Relaxed structures: C6N12O16

Hydrostatic pressure was applied to C6N12O16. The atoms and the lattice relaxed at each pressure.

C6N12O16 (P21/c), relaxed in HSE06+D3 (VASP):
{"group": "P2_1/c", "cell": {"a": 9.576, "b": 9.651, "c": 9.024, "beta": 101.53}, "sites": [["C", "4e", 0.2218, 0.5257, 0.2768], ["C", "4e", 0.4067, 0.0285, 0.1419], ["C", "4e", 0.4728, 0.5122, 0.4245], ["N", "4e", 0.0734, 0.5223, 0.3184], ["N", "4e", 0.225, 0.0906, 0.6602], ["N", "4e", 0.2373, 0.6683, 0.2022], ["N", "4e", 0.289, 0.0154, 0.0408], ["N", "4e", 0.3273, 0.5085, 0.4079], ["N", "4e", 0.4011, 0.0626, 0.296], ["O", "4e", 0.0185, 0.6337, 0.3262], ["O", "4e", 0.0308, 0.0919, 0.8403], ["O", "4e", 0.1198, 0.102, 0.5631], ["O", "4e", 0.1813, 0.68, 0.0711], ["O", "4e", 0.2871, 0.0594, 0.3344], ["O", "4e", 0.303, 0.7466, 0.7869], ["O", "4e", 0.3336, 0.1589, 0.6799], ["O", "4e", 0.4843, 0.595, 0.1244]]}

C6N12O16 (P21/c), relaxed in rVV10 (our DFT code):
{"group": "P2_1/c", "cell": {"a": 9.5, "b": 9.491, "c": 8.947, "beta": 101.33}, "sites": [["C", "4e", 0.218, 0.5244, 0.2741], ["C", "4e", 0.4062, 0.0283, 0.1457], ["C", "4e", 0.4723, 0.512, 0.4232], ["N", "4e", 0.0637, 0.5221, 0.317], ["N", "4e", 0.2217, 0.0966, 0.6544], ["N", "4e", 0.2342, 0.6732, 0.1955], ["N", "4e", 0.285, 0.0159, 0.0439], ["N", "4e", 0.3243, 0.5079, 0.4069], ["N", "4e", 0.4019, 0.0633, 0.3027], ["O", "4e", 0.0076, 0.6371, 0.3222], ["O", "4e", 0.0202, 0.0951, 0.8414], ["O", "4e", 0.1139, 0.1093, 0.5562], ["O", "4e", 0.1786, 0.6842, 0.0613], ["O", "4e", 0.2859, 0.0597, 0.3441], ["O", "4e", 0.2992, 0.7385, 0.7825], ["O", "4e", 0.3336, 0.1655, 0.673], ["O", "4e", 0.4803, 0.5976, 0.1168]]}

C6N12O16 (P21/c), relaxed in r2SCAN+D3(BJ) (our DFT code):
{"group": "P2_1/c", "cell": {"a": 9.498, "b": 9.545, "c": 8.939, "beta": 101.33}, "sites": [["C", "4e", 0.2199, 0.525, 0.2761], ["C", "4e", 0.407, 0.027, 0.1451], ["C", "4e", 0.4722, 0.5118, 0.4236], ["N", "4e", 0.0678, 0.5228, 0.3182], ["N", "4e", 0.223, 0.0944, 0.6585], ["N", "4e", 0.2354, 0.6705, 0.1989], ["N", "4e", 0.2869, 0.0143, 0.0441], ["N", "4e", 0.3254, 0.5086, 0.4083], ["N", "4e", 0.4037, 0.0612, 0.3014], ["O", "4e", 0.0125, 0.6355, 0.3234], ["O", "4e", 0.0251, 0.0921, 0.8423], ["O", "4e", 0.1171, 0.1052, 0.5608], ["O", "4e", 0.1791, 0.6813, 0.0669], ["O", "4e", 0.2899, 0.0589, 0.343], ["O", "4e", 0.3003, 0.743, 0.7841], ["O", "4e", 0.3318, 0.1642, 0.6785], ["O", "4e", 0.4794, 0.5933, 0.1202]]}

C6N12O16 (P21/c), relaxed in r2SCAN+D3(BJ)-ATM (our DFT code):
{"group": "P2_1/c", "cell": {"a": 9.518, "b": 9.577, "c": 8.964, "beta": 101.32}, "sites": [["C", "4e", 0.2205, 0.5255, 0.2767], ["C", "4e", 0.4071, 0.027, 0.1446], ["C", "4e", 0.4723, 0.5119, 0.4239], ["N", "4e", 0.0688, 0.5234, 0.3188], ["N", "4e", 0.2234, 0.0934, 0.6592], ["N", "4e", 0.2362, 0.6707, 0.1998], ["N", "4e", 0.2873, 0.0141, 0.0439], ["N", "4e", 0.3258, 0.5089, 0.4085], ["N", "4e", 0.4037, 0.0611, 0.3005], ["O", "4e", 0.0138, 0.6359, 0.3243], ["O", "4e", 0.0258, 0.0911, 0.8424], ["O", "4e", 0.1179, 0.1036, 0.5616], ["O", "4e", 0.1796, 0.6818, 0.0684], ["O", "4e", 0.2901, 0.0593, 0.3419], ["O", "4e", 0.3013, 0.7432, 0.7848], ["O", "4e", 0.3316, 0.1636, 0.6794], ["O", "4e", 0.4795, 0.5926, 0.1212]]}

C6N12O16 (P21/c), at 1 GPa, relaxed in HSE06+D3 (VASP):
{"group": "P2_1/c", "cell": {"a": 9.403, "b": 9.38, "c": 8.856, "beta": 101.16}, "sites": [["C", "4e", 0.2181, 0.5254, 0.274], ["C", "4e", 0.405, 0.0299, 0.1449], ["C", "4e", 0.4725, 0.5123, 0.4232], ["N", "4e", 0.0672, 0.5241, 0.3165], ["N", "4e", 0.2214, 0.094, 0.6558], ["N", "4e", 0.2365, 0.6709, 0.1979], ["N", "4e", 0.2855, 0.0175, 0.0423], ["N", "4e", 0.3247, 0.5071, 0.407], ["N", "4e", 0.3983, 0.0654, 0.3012], ["O", "4e", 0.0114, 0.6392, 0.3206], ["O", "4e", 0.0237, 0.0924, 0.8429], ["O", "4e", 0.1131, 0.1088, 0.5601], ["O", "4e", 0.1822, 0.6824, 0.0639], ["O", "4e", 0.2822, 0.0602, 0.3404], ["O", "4e", 0.3026, 0.7418, 0.7844], ["O", "4e", 0.3341, 0.1605, 0.6722], ["O", "4e", 0.4863, 0.6016, 0.1182]]}

C6N12O16 (P21/c), at 1 GPa, relaxed in rVV10 (our DFT code):
{"group": "P2_1/c", "cell": {"a": 9.366, "b": 9.275, "c": 8.833, "beta": 101.13}, "sites": [["C", "4e", 0.2147, 0.5243, 0.2725], ["C", "4e", 0.4053, 0.0298, 0.1478], ["C", "4e", 0.4719, 0.5121, 0.4223], ["N", "4e", 0.059, 0.5231, 0.316], ["N", "4e", 0.2189, 0.0985, 0.6514], ["N", "4e", 0.2334, 0.6758, 0.1937], ["N", "4e", 0.2824, 0.0179, 0.0453], ["N", "4e", 0.3221, 0.5067, 0.4065], ["N", "4e", 0.4004, 0.0663, 0.3062], ["O", "4e", 0.0019, 0.641, 0.3189], ["O", "4e", 0.0151, 0.0962, 0.8435], ["O", "4e", 0.109, 0.1134, 0.5538], ["O", "4e", 0.1795, 0.6872, 0.0573], ["O", "4e", 0.2827, 0.0612, 0.3479], ["O", "4e", 0.2988, 0.7343, 0.7826], ["O", "4e", 0.3343, 0.1657, 0.6673], ["O", "4e", 0.4811, 0.6034, 0.1124]]}

C6N12O16 (P21/c), at 1 GPa, relaxed in r2SCAN+D3(BJ) (our DFT code):
{"group": "P2_1/c", "cell": {"a": 9.338, "b": 9.292, "c": 8.798, "beta": 101.04}, "sites": [["C", "4e", 0.216, 0.5252, 0.2744], ["C", "4e", 0.4058, 0.0286, 0.1479], ["C", "4e", 0.4717, 0.5122, 0.4226], ["N", "4e", 0.0617, 0.5242, 0.3172], ["N", "4e", 0.2197, 0.0967, 0.6551], ["N", "4e", 0.2339, 0.6738, 0.1962], ["N", "4e", 0.2837, 0.0161, 0.046], ["N", "4e", 0.3228, 0.5078, 0.4081], ["N", "4e", 0.4018, 0.0646, 0.306], ["O", "4e", 0.0049, 0.6401, 0.3188], ["O", "4e", 0.0188, 0.0931, 0.8453], ["O", "4e", 0.1112, 0.1101, 0.5582], ["O", "4e", 0.1794, 0.6846, 0.0616], ["O", "4e", 0.286, 0.0608, 0.3482], ["O", "4e", 0.2989, 0.7375, 0.7833], ["O", "4e", 0.3324, 0.165, 0.6724], ["O", "4e", 0.4803, 0.5999, 0.1148]]}

C6N12O16 (P21/c), at 1 GPa, relaxed in r2SCAN+D3(BJ)-ATM (our DFT code):
{"group": "P2_1/c", "cell": {"a": 9.349, "b": 9.317, "c": 8.815, "beta": 101.05}, "sites": [["C", "4e", 0.2164, 0.5255, 0.2747], ["C", "4e", 0.4058, 0.0286, 0.1474], ["C", "4e", 0.4718, 0.5122, 0.4228], ["N", "4e", 0.0623, 0.5244, 0.3174], ["N", "4e", 0.2199, 0.0961, 0.6555], ["N", "4e", 0.2341, 0.6738, 0.1967], ["N", "4e", 0.2839, 0.016, 0.0457], ["N", "4e", 0.323, 0.508, 0.4081], ["N", "4e", 0.4018, 0.0645, 0.3053], ["O", "4e", 0.0059, 0.6401, 0.3199], ["O", "4e", 0.019, 0.0926, 0.8447], ["O", "4e", 0.1117, 0.1092, 0.5586], ["O", "4e", 0.1794, 0.6847, 0.0624], ["O", "4e", 0.2861, 0.061, 0.3474], ["O", "4e", 0.2992, 0.7378, 0.7836], ["O", "4e", 0.3322, 0.1647, 0.673], ["O", "4e", 0.4803, 0.5994, 0.1156]]}

C6N12O16 (P21/c), at 2 GPa, relaxed in HSE06+D3 (VASP):
{"group": "P2_1/c", "cell": {"a": 9.298, "b": 9.196, "c": 8.754, "beta": 101.03}, "sites": [["C", "4e", 0.2154, 0.5253, 0.2728], ["C", "4e", 0.4046, 0.0313, 0.147], ["C", "4e", 0.472, 0.5126, 0.4225], ["N", "4e", 0.0631, 0.524, 0.3158], ["N", "4e", 0.2196, 0.0956, 0.6534], ["N", "4e", 0.2348, 0.6733, 0.1964], ["N", "4e", 0.2836, 0.0191, 0.044], ["N", "4e", 0.3228, 0.5065, 0.407], ["N", "4e", 0.3981, 0.0682, 0.3047], ["O", "4e", 0.0059, 0.6411, 0.3181], ["O", "4e", 0.0201, 0.0946, 0.8445], ["O", "4e", 0.1099, 0.1123, 0.5577], ["O", "4e", 0.1815, 0.685, 0.0606], ["O", "4e", 0.2807, 0.0621, 0.3446], ["O", "4e", 0.3013, 0.7379, 0.7842], ["O", "4e", 0.3348, 0.1611, 0.6685], ["O", "4e", 0.4857, 0.6066, 0.1143]]}

C6N12O16 (P21/c), at 2 GPa, relaxed in rVV10 (our DFT code):
{"group": "P2_1/c", "cell": {"a": 9.276, "b": 9.128, "c": 8.752, "beta": 101.09}, "sites": [["C", "4e", 0.2125, 0.5237, 0.2712], ["C", "4e", 0.4049, 0.0304, 0.1494], ["C", "4e", 0.4715, 0.512, 0.4217], ["N", "4e", 0.0559, 0.5231, 0.3149], ["N", "4e", 0.2174, 0.1002, 0.6492], ["N", "4e", 0.2328, 0.6771, 0.1921], ["N", "4e", 0.2807, 0.0193, 0.0462], ["N", "4e", 0.3206, 0.5055, 0.4062], ["N", "4e", 0.3997, 0.0679, 0.3088], ["O", "4e", 0.0019, 0.1429, 0.1835], ["O", "4e", 0.0119, 0.0977, 0.8445], ["O", "4e", 0.1062, 0.1167, 0.5514], ["O", "4e", 0.18, 0.6888, 0.0541], ["O", "4e", 0.2807, 0.0613, 0.3506], ["O", "4e", 0.2988, 0.7321, 0.7823], ["O", "4e", 0.3351, 0.1661, 0.6638], ["O", "4e", 0.4815, 0.6074, 0.109]]}

C6N12O16 (P21/c), at 2 GPa, relaxed in r2SCAN+D3(BJ) (our DFT code):
{"group": "P2_1/c", "cell": {"a": 9.239, "b": 9.129, "c": 8.71, "beta": 100.98}, "sites": [["C", "4e", 0.2135, 0.5248, 0.2729], ["C", "4e", 0.4053, 0.0296, 0.1495], ["C", "4e", 0.4713, 0.5122, 0.4219], ["N", "4e", 0.0582, 0.5243, 0.3159], ["N", "4e", 0.218, 0.0983, 0.6525], ["N", "4e", 0.2329, 0.6756, 0.1944], ["N", "4e", 0.2817, 0.0176, 0.0469], ["N", "4e", 0.3211, 0.5067, 0.4077], ["N", "4e", 0.401, 0.0667, 0.3087], ["O", "4e", 0.0008, 0.6423, 0.3166], ["O", "4e", 0.0149, 0.0948, 0.8457], ["O", "4e", 0.1082, 0.1135, 0.5554], ["O", "4e", 0.1795, 0.6867, 0.0582], ["O", "4e", 0.2837, 0.0617, 0.351], ["O", "4e", 0.2984, 0.7346, 0.783], ["O", "4e", 0.3332, 0.1655, 0.6684], ["O", "4e", 0.4806, 0.6043, 0.1113]]}

C6N12O16 (P21/c), at 2 GPa, relaxed in r2SCAN+D3(BJ)-ATM (our DFT code):
{"group": "P2_1/c", "cell": {"a": 9.248, "b": 9.15, "c": 8.722, "beta": 100.97}, "sites": [["C", "4e", 0.2138, 0.525, 0.2731], ["C", "4e", 0.4053, 0.0295, 0.1492], ["C", "4e", 0.4714, 0.5123, 0.422], ["N", "4e", 0.0585, 0.5244, 0.3161], ["N", "4e", 0.2182, 0.098, 0.6529], ["N", "4e", 0.2331, 0.6755, 0.1948], ["N", "4e", 0.2819, 0.0175, 0.0468], ["N", "4e", 0.3213, 0.5069, 0.4077], ["N", "4e", 0.401, 0.0665, 0.3082], ["O", "4e", 0.0013, 0.6422, 0.3171], ["O", "4e", 0.0152, 0.0944, 0.8455], ["O", "4e", 0.1085, 0.1129, 0.5558], ["O", "4e", 0.1796, 0.6866, 0.0587], ["O", "4e", 0.2839, 0.0617, 0.3506], ["O", "4e", 0.2986, 0.7349, 0.7831], ["O", "4e", 0.3331, 0.1653, 0.6689], ["O", "4e", 0.4806, 0.6038, 0.1119]]}

C6N12O16 (P21/c), at 3 GPa, relaxed in HSE06+D3 (VASP):
{"group": "P2_1/c", "cell": {"a": 9.215, "b": 9.061, "c": 8.684, "beta": 100.95}, "sites": [["C", "4e", 0.2134, 0.5251, 0.272], ["C", "4e", 0.4043, 0.0321, 0.1485], ["C", "4e", 0.4716, 0.5126, 0.422], ["N", "4e", 0.0602, 0.524, 0.3151], ["N", "4e", 0.2183, 0.097, 0.6515], ["N", "4e", 0.2341, 0.6749, 0.1954], ["N", "4e", 0.282, 0.0203, 0.045], ["N", "4e", 0.3214, 0.5056, 0.407], ["N", "4e", 0.3978, 0.0699, 0.3071], ["O", "4e", 0.0023, 0.6429, 0.3164], ["O", "4e", 0.0171, 0.0961, 0.8454], ["O", "4e", 0.1076, 0.1148, 0.5557], ["O", "4e", 0.1815, 0.6869, 0.0584], ["O", "4e", 0.2794, 0.063, 0.3474], ["O", "4e", 0.3011, 0.7354, 0.7843], ["O", "4e", 0.3353, 0.1617, 0.6658], ["O", "4e", 0.4854, 0.6098, 0.1114]]}

C6N12O16 (P21/c), at 3 GPa, relaxed in rVV10 (our DFT code):
{"group": "P2_1/c", "cell": {"a": 9.204, "b": 9.012, "c": 8.688, "beta": 101.07}, "sites": [["C", "4e", 0.2107, 0.5233, 0.2702], ["C", "4e", 0.4047, 0.0311, 0.1507], ["C", "4e", 0.4711, 0.512, 0.4212], ["N", "4e", 0.0534, 0.5235, 0.3141], ["N", "4e", 0.216, 0.1013, 0.6475], ["N", "4e", 0.2326, 0.6782, 0.191], ["N", "4e", 0.2794, 0.0205, 0.047], ["N", "4e", 0.3193, 0.5044, 0.406], ["N", "4e", 0.3992, 0.0693, 0.3109], ["O", "4e", 0.0048, 0.1449, 0.1859], ["O", "4e", 0.0093, 0.0983, 0.8459], ["O", "4e", 0.104, 0.1189, 0.5494], ["O", "4e", 0.1807, 0.6903, 0.0519], ["O", "4e", 0.2792, 0.0612, 0.3525], ["O", "4e", 0.2994, 0.7305, 0.7824], ["O", "4e", 0.3355, 0.1663, 0.6612], ["O", "4e", 0.4818, 0.6107, 0.1061]]}

C6N12O16 (P21/c), at 3 GPa, relaxed in r2SCAN+D3(BJ) (our DFT code):
{"group": "P2_1/c", "cell": {"a": 9.164, "b": 9.004, "c": 8.643, "beta": 100.95}, "sites": [["C", "4e", 0.2116, 0.5244, 0.2718], ["C", "4e", 0.405, 0.0302, 0.1509], ["C", "4e", 0.471, 0.5122, 0.4214], ["N", "4e", 0.0555, 0.5245, 0.315], ["N", "4e", 0.2167, 0.0997, 0.6506], ["N", "4e", 0.2325, 0.6769, 0.1932], ["N", "4e", 0.2803, 0.0188, 0.0477], ["N", "4e", 0.3198, 0.5057, 0.4074], ["N", "4e", 0.4004, 0.0682, 0.3109], ["O", "4e", 0.0025, 0.1441, 0.1857], ["O", "4e", 0.0122, 0.0958, 0.8467], ["O", "4e", 0.1059, 0.116, 0.5532], ["O", "4e", 0.18, 0.6883, 0.0556], ["O", "4e", 0.2821, 0.062, 0.3531], ["O", "4e", 0.2986, 0.7326, 0.7829], ["O", "4e", 0.3338, 0.1659, 0.6655], ["O", "4e", 0.4809, 0.6077, 0.1084]]}

C6N12O16 (P21/c), at 3 GPa, relaxed in r2SCAN+D3(BJ)-ATM (our DFT code):
{"group": "P2_1/c", "cell": {"a": 9.172, "b": 9.024, "c": 8.652, "beta": 100.95}, "sites": [["C", "4e", 0.2118, 0.5246, 0.272], ["C", "4e", 0.405, 0.0303, 0.1506], ["C", "4e", 0.471, 0.5122, 0.4215], ["N", "4e", 0.0558, 0.5245, 0.3152], ["N", "4e", 0.2168, 0.0993, 0.6509], ["N", "4e", 0.2326, 0.6768, 0.1935], ["N", "4e", 0.2805, 0.0188, 0.0475], ["N", "4e", 0.3199, 0.5059, 0.4075], ["N", "4e", 0.4004, 0.0681, 0.3104], ["O", "4e", 0.0019, 0.144, 0.1847], ["O", "4e", 0.0123, 0.0956, 0.8461], ["O", "4e", 0.1062, 0.1154, 0.5535], ["O", "4e", 0.1799, 0.6882, 0.0561], ["O", "4e", 0.2822, 0.0622, 0.3527], ["O", "4e", 0.2986, 0.7328, 0.783], ["O", "4e", 0.3337, 0.1656, 0.666], ["O", "4e", 0.4809, 0.6073, 0.1089]]}
